ScRh2PtB (P4/mmm)

This crystal was modelled from LaRh2PtB (P4/mmm) by replacing La by Sc.

Structure relaxed by r2SCAN in our DFT code. Also run on that structure: RPA@r2SCAN (VASP). Relaxed separately: PBEsol (our DFT code) and the machine-learned potential PET-OMat-S.

Computing times, on virtual CPUs of a shared AMD EPYC server
Method | k-points | One run
r2SCAN (our DFT code) | 8×8×8 | 55 s on 1 CPU
PBEsol (our DFT code) | 8×8×8 | 23 s on 1 CPU
OFR2 (VASP) | 8×8×8 | not given
SCAN (GPAW) | 8×8×8 | not given
HSE06 (our DFT code) | 7×7×7 | 71 s on 2 CPUs
RPA@r2SCAN (VASP) | n/a | not given
PET-OMat-S | n/a | under 1 s on 1 CPU
One run is the wall time to compute the 5-atom cell from scratch, at fixed geometry with those k-points, plus any analysis of its bands, orbitals and charges, which differs between methods. The RPA's time for a cell covers about twenty starts of its program, on the primitive cell and several k-meshes, which count as one run.

The RPA's numerical error is about 5 meV per atom in a crystal with a clear gap and 15 in one without, or at times three times that, so it doesn't resolve smaller differences. The density of states is a broadened average over interpolated bands, and can be 20% or more from the value at the Fermi level itself.

Property | r2SCAN | PBEsol | RPA@r2SCAN | PET-OMat-S
Formation energy (eV/atom) | −0.861 | −0.807 | −0.787 | −0.792
Volume per atom (Å³) | 14.04 | 13.84 | n/a | 14.33
Bulk modulus (GPa) | n/a | 218 | n/a | 195
Density of states at E_F (states/eV per atom) | 0.05 | 0.06 | n/a | n/a
Shear modulus (GPa) | n/a | 94 | n/a | 78
Debye temperature from elasticity (K) | n/a | 407 | n/a | 372
Highest phonon at Γ (cm⁻¹) | n/a | 637 | n/a | 610

It has no band gap in r2SCAN, and the states at the Fermi level are mainly Rh d. It has none in HSE06 either.

At 0 K, PBEsol finds no imaginary vibration in a supercell of 135 atoms.

The crystal is tetragonal (P4/mmm). Its primitive cell in extended XYZ format, in Å:
5
Lattice="4.1268 0 0 0 4.1268 0 0 0 4.1234" pbc="T T T"
B 2.063 2.063 2.062
Rh 0 2.063 2.062
Rh 2.063 0 2.062
Sc 0 0 0
Pt 2.063 2.063 0